Computed properties of MnFe4Pt2Co3 (Pm)

This crystal was built from MnFe4Pt2Ni3 (Pm; itself made from NiFe by substitution) by replacing Ni by Co.

Method
Structure relaxed by PBE in the program VASP. Relaxed separately: the machine-learned potential PET-OMat-S.

Computing times, on virtual CPUs of a shared server
Method | k-points | One run
PBE (VASP) | 5×12×4 | 2.2 min on 16 CPUs
PET-OMat-S | n/a | under 1 s on 1 CPU
One run is the wall time to compute the 10-atom cell from scratch, at fixed geometry with those k-points, plus any analysis of its bands, orbitals and charges, which differs between methods.

The cell's proportions changed by 59% as it relaxed. The density of states is a broadened average over interpolated bands, and can be 20% or more from the value at the Fermi level itself. The formation energy's elemental references include antiferromagnetic fcc Mn. The spins were started parallel, and another order may lie lower.

Structure
The crystal is monoclinic (Pm). Its primitive cell in extended XYZ format, in Å:
10
Lattice="0 6.8831 -1.362 2.8002 0 0 0 -0.5335 -6.4668" pbc="T T T"
Mn 0 3.761 -6.263
Fe 0 6.174 -7.738
Fe 0 2.601 -1.868
Fe 0 5.469 -3.762
Fe 0 1.024 -3.845
Co 1.4 0.452 -1.876
Co 1.4 5.86 -5.742
Co 1.4 4.832 -1.82
Pt 1.4 3.307 -4.034
Pt 1.4 1.442 -6.109

Properties
Property | Method and value
Formation energy (eV/atom) | PBE gives −0.101, PET-OMat-S gives −0.103
Spin moment per atom (μB) | PBE gives 2.04
Volume per atom (Å³) | PBE gives 12.67, PET-OMat-S gives 12.67
Bulk modulus (GPa) | PET-OMat-S gives 186
Density of states at E_F (states/eV per atom) | PBE gives 0.60

It has no band gap in PBE, and the states at the Fermi level are mainly Fe d and Co d.

Stability
At 0 K, PET-OMat-S finds no imaginary vibration in a supercell of 20 atoms.